Relaxed structures: Ga5NAs4

One point defect at a time was put into Ga5NAs4: Ga vacancy (next to 2 N); Ga vacancy (next to 1 N); As vacancy (site 2 of 2). The perfect cell has 30 atoms. Its lattice was held, and the atoms relaxed.

A neutral Ga vacancy (next to 2 N) in Ga5NAs4 (Imm2), 30-atom cell, relaxed in r2SCAN (doubtful: the result may have an error that comes from the set-up or the analysis):
29
Lattice="-3.8521 0 5.3746 -7.7041 0 -5.3746 1.926 -9.6814 -2.6873" pbc="T T T"
Ga -3.712 -8.132 -5.598
As -5.724 -7.957 -4.177
As -5.689 -3.694 -4.129
As -1.917 -7.864 -3.961
Ga -5.738 -5.848 -2.964
Ga -5.638 -1.549 -2.911
Ga -1.934 -5.768 -2.779
As -7.65 -1.724 -1.489
As -7.615 -5.987 -1.442
As -3.882 -5.98 -1.364
As -3.843 -1.817 -1.273
As -0.098 -5.851 -1.207
Ga -7.664 -3.833 -0.276
Ga -0.115 -8.155 -0.126
Ga -3.859 -8.128 -0.104
Ga -3.86 -3.913 -0.091
Ga -0.071 -3.665 0.058
Ga -7.552 0 0.326
Ga -3.969 0 0.408
As -5.808 -3.701 1.324
N -5.795 0 1.361
As -1.988 -8.301 1.472
As -2.024 -3.83 1.481
N -9.082 0 1.466
N -2.377 0 1.48
Ga -5.785 -1.553 2.583
Ga -2.041 -1.526 2.562
Ga -1.997 -6.016 2.745
As -3.914 -1.38 4.159

A neutral Ga vacancy (next to 2 N) in Ga5NAs4 (Imm2), 30-atom cell, relaxed in PBEsol (doubtful: the result may have an error that comes from the set-up or the analysis):
29
Lattice="-3.8434 0 5.3628 -7.6868 0 -5.3628 1.9217 -9.6742 -2.6814" pbc="T T T"
Ga -3.698 -8.131 -5.602
As -5.706 -7.963 -4.181
As -5.666 -3.686 -4.131
As -1.915 -7.862 -3.952
Ga -5.717 -5.846 -2.982
Ga -5.62 -1.543 -2.921
Ga -1.926 -5.76 -2.775
As -7.628 -1.711 -1.5
As -7.587 -5.988 -1.45
As -3.878 -5.985 -1.36
As -3.837 -1.812 -1.27
As -0.11 -5.846 -1.175
Ga -7.639 -3.828 -0.301
Ga -0.13 -8.153 -0.119
Ga -3.839 -8.126 -0.096
Ga -3.848 -3.914 -0.093
Ga -0.084 -3.648 0.067
Ga -7.52 0 0.324
Ga -3.966 0 0.413
As -5.8 -3.689 1.322
N -9.07 0 1.432
N -5.778 0 1.359
As -1.985 -8.309 1.501
As -2.032 -3.828 1.506
N -2.364 0 1.465
Ga -5.761 -1.549 2.586
Ga -2.051 -1.521 2.563
Ga -2.006 -6.026 2.749
As -3.906 -1.365 4.183

A neutral Ga vacancy (next to 1 N) in Ga5NAs4 (Imm2), 30-atom cell, relaxed in r2SCAN (doubtful: the result may have an error that comes from the set-up or the analysis):
29
Lattice="-3.8521 0 5.3746 -7.7041 0 -5.3746 1.926 -9.6814 -2.6873" pbc="T T T"
Ga -5.5 -9.676 -7.673
Ga -7.514 -8.132 -5.584
Ga -3.826 -8.059 -5.558
Ga -7.56 -3.857 -5.544
As -5.688 -7.874 -3.991
As -1.987 -7.901 -3.908
As -5.779 -3.569 -3.908
Ga -9.338 -1.568 -2.918
Ga -5.754 -5.746 -2.846
Ga -1.969 -5.857 -2.57
N -7.618 -9.453 -1.455
As 0.125 -5.968 -1.399
As -7.694 -5.883 -1.389
As -4.444 -1.946 -1.441
As -7.392 -1.864 -1.268
As -3.952 -5.967 -1.211
Ga -3.896 -8.127 -0.012
Ga -7.735 -3.895 0.006
Ga -3.976 -3.852 0.024
Ga -4.697 -0.102 0.103
Ga -7.859 -0.025 0.389
As -1.812 -7.953 1.237
As -1.857 -3.69 1.197
As -5.859 -3.81 1.53
N -6.07 -0.025 1.49
N -1.345 0 1.45
Ga -1.861 -5.814 2.435
Ga -5.946 -1.622 2.682
As -3.725 -1.733 3.964

A neutral Ga vacancy (next to 1 N) in Ga5NAs4 (Imm2), 30-atom cell, relaxed in PBEsol (doubtful: the result may have an error that comes from the set-up or the analysis):
29
Lattice="-3.8434 0 5.3628 -7.6868 0 -5.3628 1.9217 -9.6742 -2.6814" pbc="T T T"
Ga -7.488 -8.131 -5.576
Ga -3.808 -8.062 -5.535
Ga -7.528 -3.844 -5.533
Ga -7.398 -0.001 -4.969
As -5.673 -7.862 -3.968
As -1.974 -7.901 -3.885
As -5.772 -3.506 -3.854
Ga -9.321 -1.562 -2.913
Ga -5.747 -5.716 -2.843
Ga -1.964 -5.85 -2.553
As -4.471 -1.963 -1.499
N -7.594 -9.465 -1.437
As 0.139 -5.962 -1.389
As -7.684 -5.879 -1.369
As -7.36 -1.862 -1.295
As -3.953 -5.971 -1.2
Ga -3.887 -8.137 -0.015
Ga -7.737 -3.874 0.01
Ga -3.974 -3.838 0.009
Ga -4.682 -0.136 0.101
Ga -7.836 -0.041 0.389
As -1.798 -7.957 1.232
As -1.853 -3.679 1.184
N -1.345 0 1.432
As -5.851 -3.803 1.53
N -6.063 -0.038 1.486
Ga -1.85 -5.808 2.413
Ga -5.944 -1.622 2.693
As -3.712 -1.722 3.947

A neutral As vacancy (site 2 of 2) in Ga5NAs4 (Imm2), 30-atom cell, relaxed in r2SCAN:
29
Lattice="-3.8521 0 5.3746 -7.7041 0 -5.3746 1.926 -9.6814 -2.6873" pbc="T T T"
N -3.851 -9.656 -6.674
Ga -3.821 -7.984 -5.575
Ga -7.492 -4.09 -5.156
Ga -7.775 -0.044 -5.017
As -5.752 -7.854 -4.066
As -1.915 -7.863 -4.024
Ga -5.807 -5.447 -3.332
Ga -1.913 -5.764 -2.743
Ga -5.807 -1.272 -2.572
Ga -5.732 -9.665 -2.328
Ga -1.92 -9.669 -2.316
As -4.002 -5.908 -1.561
As -7.585 -5.871 -1.509
As -0.002 -6.008 -1.288
As -7.764 -1.889 -1.253
As -3.816 -1.8 -1.344
Ga -3.872 -8.051 -0.176
Ga -3.863 -3.941 -0.169
Ga -0.005 -8.162 -0.098
Ga -7.866 -4.05 0.098
As -1.956 -7.915 1.346
As -1.944 -3.775 1.345
As -5.77 -3.724 1.328
N -1.974 -0.059 1.408
N -5.712 -0.013 1.407
Ga -1.951 -5.836 2.633
Ga -5.702 -1.609 2.595
Ga -1.971 -1.633 2.605
As -3.8 -1.957 4.203

A neutral As vacancy (site 2 of 2) in Ga5NAs4 (Imm2), 30-atom cell, relaxed in PBEsol:
29
Lattice="-3.8434 0 5.3628 -7.6868 0 -5.3628 1.9217 -9.6742 -2.6814" pbc="T T T"
N -3.856 -9.653 -6.667
Ga -3.814 -7.986 -5.565
Ga -7.459 -4.073 -5.156
Ga -7.748 -0.041 -4.989
As -1.912 -7.86 -4.011
As -5.736 -7.845 -4.045
Ga -5.783 -5.424 -3.344
Ga -1.909 -5.753 -2.735
Ga -5.803 -1.282 -2.57
Ga -5.714 -9.661 -2.305
Ga -1.915 -9.661 -2.3
As -4.007 -5.918 -1.564
As -7.545 -5.87 -1.513
As 0.007 -6.007 -1.279
As -3.808 -1.796 -1.338
As -7.757 -1.891 -1.24
Ga -3.865 -8.052 -0.174
Ga -3.855 -3.946 -0.178
Ga 0 -8.164 -0.094
Ga -7.881 -4.056 0.102
As -1.951 -7.914 1.343
As -1.933 -3.765 1.34
As -5.769 -3.714 1.32
N -1.965 -0.057 1.397
N -5.699 -0.014 1.398
Ga -1.936 -5.83 2.622
Ga -5.689 -1.603 2.588
Ga -1.969 -1.623 2.596
As -3.795 -1.95 4.193
